Relaxed structures: La3FeAl2O9

Biaxial strain was applied to La3FeAl2O9 in the (001) plane. Positive strain is tensile. The atoms and the rest of the lattice relaxed, so that the only stress is the imposed one.

La3FeAl2O9 (P4/mmm), -1.2% biaxial strain in the (001) plane, spin-polarized, relaxed in PBEsol (Quantum ESPRESSO):
{"group": "P4/mmm", "cell": {"a": 3.73, "c": 11.498}, "sites": [["Al", "2g", 0, 0, 0.335], ["Fe", "1a", 0, 0, 0], ["La", "1d", 0.5, 0.5, 0.5], ["La", "2h", 0.5, 0.5, 0.1664], ["O", "1b", 0, 0, 0.5], ["O", "2f", 0, 0.5, 0], ["O", "2g", 0, 0, 0.1693], ["O", "4i", 0, 0.5, 0.3343]]}

La3FeAl2O9 (P4/mmm), -2.4% biaxial strain in the (001) plane, spin-polarized, relaxed in PBEsol (Quantum ESPRESSO):
{"group": "P4/mmm", "cell": {"a": 3.684, "c": 11.604}, "sites": [["Al", "2g", 0, 0, 0.335], ["Fe", "1a", 0, 0, 0], ["La", "1d", 0.5, 0.5, 0.5], ["La", "2h", 0.5, 0.5, 0.1665], ["O", "1b", 0, 0, 0.5], ["O", "2f", 0, 0.5, 0], ["O", "2g", 0, 0, 0.1693], ["O", "4i", 0, 0.5, 0.3343]]}

La3FeAl2O9 (P4/mmm), -3.6% biaxial strain in the (001) plane, spin-polarized, relaxed in PBEsol (Quantum ESPRESSO):
{"group": "P4/mmm", "cell": {"a": 3.639, "c": 11.717}, "sites": [["Al", "2g", 0, 0, 0.3351], ["Fe", "1a", 0, 0, 0], ["La", "1d", 0.5, 0.5, 0.5], ["La", "2h", 0.5, 0.5, 0.1667], ["O", "1b", 0, 0, 0.5], ["O", "2f", 0, 0.5, 0], ["O", "2g", 0, 0, 0.1694], ["O", "4i", 0, 0.5, 0.3343]]}

La3FeAl2O9 (P4/mmm), -3.6% biaxial strain in the (001) plane, other dimensions held, spin-polarized, relaxed in PBEsol (Quantum ESPRESSO):
{"group": "P4/mmm", "cell": {"a": 3.639, "c": 11.396}, "sites": [["Al", "2g", 0, 0, 0.3349], ["Fe", "1a", 0, 0, 0], ["La", "1d", 0.5, 0.5, 0.5], ["La", "2h", 0.5, 0.5, 0.1664], ["O", "1b", 0, 0, 0.5], ["O", "2f", 0, 0.5, 0], ["O", "2g", 0, 0, 0.1692], ["O", "4i", 0, 0.5, 0.3341]]}
